Crystal record: Mg2ZrPt4Ge (P4/mmm)

Mg2ZrPt4Ge was derived from Mg2ZrRh4Ge (P4/mmm) by replacing Rh by Pt.

Method
r2SCAN: meta-GGA DFT (our DFT code), gave the structure
HSE06: hybrid DFT (our DFT code), relaxed for itself
SevenNet-0: machine-learned potential, relaxed for itself
rVV10: plane-wave DFT (VASP), relaxed for itself

Computing times, on virtual CPUs of a shared AMD EPYC server
Method | k-points | One run
r2SCAN (our DFT code) | 9×9×6 | 70 s on 1 CPU
rVV10 (VASP) | 9×9×6 | not given
OFR2 (VASP) | 9×9×6 | not given
r2SCAN+SOC (our DFT code) | 9×9×6 | 78 s on 2 CPUs
HSE06 (our DFT code) | 7×7×5 | 44 s on 6 CPUs
SevenNet-0 | n/a | under 1 s on 1 CPU
One run is the wall time to compute the 8-atom cell from scratch, at fixed geometry with those k-points, plus any analysis of its bands, orbitals and charges, which differs between methods.

A machine-learned potential finds that this structure, once disturbed, distorts and gains at least 9 meV per atom. HSE06 tends to make a metal's bands too wide and its moments too large, so a GGA is often nearer to measurement. The density of states is a broadened average over interpolated bands, and can be 20% or more from the value at the Fermi level itself.

Structure
The crystal is tetragonal (P4/mmm). Its primitive cell in fractional coordinates:
a, b, c = 4.279, 4.279, 7.105 Å; α, β, γ = 90°, 90°, 90°
Mg 0 0 0
Mg 0.5 0.5 0.5
Ge 0.5 0.5 0
Zr 0 0 0.5
Pt 0 0.5 0.2396
Pt 0 0.5 0.7604
Pt 0.5 0 0.2396
Pt 0.5 0 0.7604

Properties
Property | r2SCAN | HSE06 | SevenNet-0 | rVV10
Formation energy (eV/atom) | −0.776 | −0.855 | −0.811 | −0.739
Volume per atom (Å³) | 16.26 | 16.10 | 16.56 | 17.32
Density of states at E_F (states/eV per atom) | 0.55 | 0.48 | n/a | 0.51
Highest phonon at Γ (cm⁻¹) | n/a | 325 | 276 | n/a

It has no band gap in r2SCAN. It has none in HSE06 either.

Stability
At 0 K, PBEsol in our DFT code finds it unstable against strain.